Computed properties of CdAlPd2 (Fm-3m)

CdAlPd2 was derived from MgHfPd2 (Fm-3m) by replacing Mg by Cd, then replacing Hf by Al.

Structure relaxed by r2SCAN in our DFT code. Also run on that structure: RPA@r2SCAN (VASP). Relaxed separately: the hybrid HSE06 (our DFT code) and the machine-learned potential PET-MAD-S 1.6.

Computing times, on virtual CPUs of a shared AMD EPYC server
Method | k-points | One run
r2SCAN (our DFT code) | 10×10×10 | 17 s on 1 CPU
r2SCAN (VASP) | 10×10×10 | not given
rSCAN (VASP) | 10×10×10 | not given
MS-B86bl (VASP) | 10×10×10 | not given
HSE06 (our DFT code) | 10×10×10 | 25 s on 6 CPUs
RPA@r2SCAN (VASP) | n/a | not given
PET-MAD-S 1.6 | n/a | under 1 s on 1 CPU
One run is the wall time to compute the 4-atom cell from scratch, at fixed geometry with those k-points, plus any analysis of its bands, orbitals and charges, which differs between methods. The RPA's time for a cell covers about twenty starts of its program, on the primitive cell and several k-meshes, which count as one run.

The RPA's numerical error is about 5 meV per atom in a crystal with a clear gap and 15 in one without, or at times three times that, so it doesn't resolve smaller differences. HSE06 tends to make a metal's bands too wide and its moments too large, so a GGA is often nearer to measurement. The density of states is a broadened average over interpolated bands, and can be 20% or more from the value at the Fermi level itself.

Formation energy (eV/atom): r2SCAN gives −0.619, HSE06 gives −0.750, RPA@r2SCAN gives −0.659, PET-MAD-S 1.6 gives −0.630
Volume per atom (Å³): r2SCAN gives 15.62, HSE06 gives 15.71, PET-MAD-S 1.6 gives 15.67
Bulk modulus (GPa): PET-MAD-S 1.6 gives 139
Density of states within 0.4 eV of E_F (states/eV per atom): r2SCAN gives 0.35, HSE06 gives 0.30

It has no band gap in r2SCAN. It has none in HSE06 either.

At 0 K, PBEsol in our DFT code finds no imaginary vibration at the zone centre.

The crystal is cubic (Fm-3m). Its primitive cell in extended XYZ format, in Å:
4
Lattice="0 3.1496 3.1496 3.1496 0 3.1496 3.1496 3.1496 0" pbc="T T T"
Cd 0 0 0
Pd 1.575 1.575 1.575
Pd 4.724 4.724 4.724
Al 3.15 3.15 3.15